Relaxed structures: Hf5Ga3

One point defect at a time was put into Hf5Ga3: Hf vacancy (8-fold site); Ga interstitial. The perfect cell has 32 atoms. Its lattice was held, and the atoms relaxed.

A neutral Hf vacancy (8-fold site) in Hf5Ga3 (P63/mcm), 32-atom cell, relaxed in r2SCAN (VASP):
{"group": "P312", "cell": {"a": 7.942, "c": 11.35}, "sites": [["Ga", "6l", 0.0008, 0.3968, 0.8783], ["Ga", "6l", 0.003, 0.3951, 0.3732], ["Hf", "1d", "1/3", "2/3", 0.5], ["Hf", "1e", "2/3", "1/3", 0], ["Hf", "1f", "2/3", "1/3", 0.5], ["Hf", "2h", "1/3", "2/3", 0.2356], ["Hf", "2i", "2/3", "1/3", 0.2501], ["Hf", "6l", 0.2423, 0.0033, 0.1248], ["Hf", "6l", 0.2439, 0.0003, 0.6256]]}

A neutral Ga interstitial in Hf5Ga3 (P63/mcm), 32-atom cell, relaxed in r2SCAN (VASP):
{"group": "P-31m", "cell": {"a": 7.942, "c": 11.35}, "sites": [["Ga", "1b", 0, 0, 0.5], ["Ga", "6k", 0, 0.3871, 0.6246], ["Ga", "6k", 0, 0.3923, 0.1212], ["Hf", "2c", "1/3", "2/3", 0], ["Hf", "2d", "1/3", "2/3", 0.5], ["Hf", "4h", "1/3", "2/3", 0.2493], ["Hf", "6k", 0, 0.2449, 0.8783], ["Hf", "6k", 0, 0.2565, 0.3571]]}
